Relaxed structures: SnSi3

In SnSi3, a fraction x of the Si atoms was replaced by Pb. Every composition used one cell of 8 atoms with 6 of these sites, and the atoms and the lattice relaxed.

SnSi3 (Cm), relaxed in PBE (VASP):
{"group": "Cm", "cell": {"a": 7.05, "b": 4.071, "c": 7.084, "beta": 109.36}, "sites": [["Si", "2a", 0.2437, 0, 0.7312], ["Si", "2a", 0.2571, 0.5, 0.2712], ["Si", "2a", 0.3746, 0.5, 0.6239], ["Sn", "2a", 0.3746, 0, 0.1238]]}

Sn2PbSi5 (Pm), relaxed in PBE (VASP):
{"group": "Pm", "cell": {"a": 7.306, "b": 4.206, "c": 7.327, "beta": 109.7}, "sites": [["Pb", "1b", 0.6263, 0.5, 0.3759], ["Si", "1a", 0.2698, 0, 0.7572], ["Si", "1a", 0.6242, 0, 0.8754], ["Si", "1a", 0.7455, 0, 0.2241], ["Si", "1b", 0.2448, 0.5, 0.2482], ["Si", "1b", 0.7395, 0.5, 0.7683], ["Sn", "1a", 0.1242, 0, 0.3755], ["Sn", "1b", 0.1257, 0.5, 0.8754]]}

SnPb3 (Cm), relaxed in PBE (VASP):
{"group": "Cm", "cell": {"a": 8.524, "b": 4.908, "c": 8.553, "beta": 109.36}, "sites": [["Pb", "2a", 0.125, 0, 0.3763], ["Pb", "2a", 0.2479, 0.5, 0.243], ["Pb", "2a", 0.2522, 0, 0.7555], ["Sn", "2a", 0.1249, 0.5, 0.8752]]}
